Relaxed structures: HfZrGe2O8

In HfZrGe2O8, one O atom in 16 (site 2 of 2) was replaced by N or Cl. All runs used one cell of 24 atoms, in which the atoms and the lattice relaxed.

N substituting for O (site 2 of 2) in HfZrGe2O8 (I-4), 1 in 16, spin-polarized, relaxed in PBEsol:
24
Lattice="-2.4296 2.4562 -5.2632 2.4671 -2.426 -5.2666 -4.8686 -4.8541 0.0312" pbc="T T T"
Ge -4.826 -4.813 -10.489
O -1.252 -1.586 -8.784
O -3.566 -3.238 -8.747
Zr -2.407 -4.823 -7.859
Ge 0.048 -2.407 -7.879
Zr -2.413 0.019 -7.884
O -5.684 -3.714 -6.984
O -0.808 -3.704 -7.017
O -4.023 -1.082 -7.024
O 0.879 -1.109 -7.014
O -1.535 -1.115 -6.157
O -3.242 -3.706 -6.088
Hf 0.022 -4.832 -5.265
Hf -4.832 -4.831 -5.237
Ge -2.379 -2.387 -5.226
O -1.078 -3.267 -4.383
O -5.976 -3.246 -4.374
N -3.763 -1.575 -4.362
O 1.147 -1.586 -4.398
O -3.775 -4.045 -3.458
O -1.155 -0.848 -3.526
Ge -2.438 -4.859 -2.612
O -0.84 -1.289 -0.878
O -4.012 -3.55 -0.839

Cl substituting for O (site 2 of 2) in HfZrGe2O8 (I-4), 1 in 16, relaxed in PBEsol:
24
Lattice="-2.3767 2.5483 -5.2913 2.5622 -2.4587 -5.3364 -4.9528 -5.0199 0.1267" pbc="T T T"
O -1.191 -1.595 -8.829
O -3.486 -3.283 -8.639
Zr -2.553 -5.085 -7.752
O -4.001 -0.966 -7.106
O -0.847 -3.67 -7.024
O 0.933 -1.229 -7.026
O -5.645 -3.72 -6.885
O -1.455 -0.895 -6.212
O -3.191 -4.093 -6.025
Ge -2.017 -2.617 -5.763
Hf 0.088 -4.823 -5.332
Ge -2.405 -7.42 -5.186
Hf -4.855 -4.923 -5.14
O -0.939 -3.304 -4.462
Cl -3.735 -1.785 -4.403
O 1.235 -1.571 -4.412
O -6.13 -3.375 -4.217
O -1.088 -0.857 -3.497
O -3.875 -4.184 -3.314
Ge -2.411 -0.003 -2.699
Zr 0.078 -2.432 -2.637
Ge -2.455 -4.956 -2.539
O -0.866 -1.28 -0.845
O -4.036 -3.672 -0.697
